U4N4ICl3 (I4mm)

This crystal was modelled from UNCl (P4/nmm) by replacing 25% of the Cl by I in an ordered pattern.

We optimised the atoms and lattice with plane-wave PBEsol in VASP, keeping the symmetry. For comparison we relaxed it with the machine-learned potential SevenNet-l3i5.

Computing times, on virtual CPUs of a shared Intel Xeon server
Method | k-points | One run
PBEsol (VASP) | 7×7×7 | 4.5 min on 16 CPUs
SevenNet-l3i5 | n/a | under 1 s on 1 CPU
One run is the wall time to compute the 12-atom cell from scratch, at fixed geometry with those k-points, plus any analysis of its bands, orbitals and charges, which differs between methods.

The cell's proportions changed by 24% as it relaxed. The formation energy's elemental references include the I2 molecule. In compounds of U, Np and Pu the orbital moment opposes the spin and is usually the larger, so a spin moment doesn't compare with a measured moment. A false metallic state tends to favour parallel spins. Real UO2, for one, is an antiferromagnet, and NpO2 and PuO2 have no ordered moment. Spin-orbit coupling is left out of the properties listed below, though it is strong in a 5f shell. PBEsol: Without a Hubbard U, the 5f levels lie too near the Fermi level, and PBEsol's volumes for magnetic 5f compounds are typically 4 to 5% below the measured ones. Bulk U4N4ICl3 was computed with parallel spins. At its relaxed geometry under PBEsol, one antiparallel start ends about 220 meV per magnetic atom higher, and no other order was tried.

Tetragonal, I4mm (No. 107), with a = 5.317 Å, c = 17.092 Å
N 8c (0.250, 0.250, 0.2521)
I 2a (0, 0, 0.0685)
Cl 2a (0, 0, 0.5958), 4b (0, 1/2, 0.4091)
U 2a (0, 0, 0.8210), 2a (0, 0, 0.3205), 4b (0, 1/2, 0.1839)

Property | PBEsol | SevenNet-l3i5
Formation energy (eV/atom) | −1.568 | −1.578
Spin moment per atom (μB) | 0.67 | n/a
Volume per atom (Å³) | 20.13 | 22.14
Bulk modulus (GPa) | n/a | 20

At 0 K, SevenNet-l3i5 finds no imaginary vibration in a supercell of 48 atoms.